Relaxed structures: AuAg3

In AuAg3, every Ag atom was replaced by Zn or Pd. Each began in the structure of AuAg3, and the atoms and the lattice relaxed within its symmetry.

AuPd3 (R-3m), relaxed in PBE (VASP):
{"group": "R-3m", "cell": {"a": 2.826, "c": 27.704}, "sites": [["Au", "3b", 0, 0, 0.5], ["Pd", "3a", 0, 0, 0], ["Pd", "6c", 0, 0, 0.2518]]}

AuZn3 (R-3m), held on the lattice of AuAg3, relaxed in PBE (VASP):
{"group": "R-3m", "cell": {"a": 2.94, "c": 28.581}, "sites": [["Au", "3b", 0, 0, 0.5], ["Zn", "3a", 0, 0, 0], ["Zn", "6c", 0, 0, 0.2501]]}
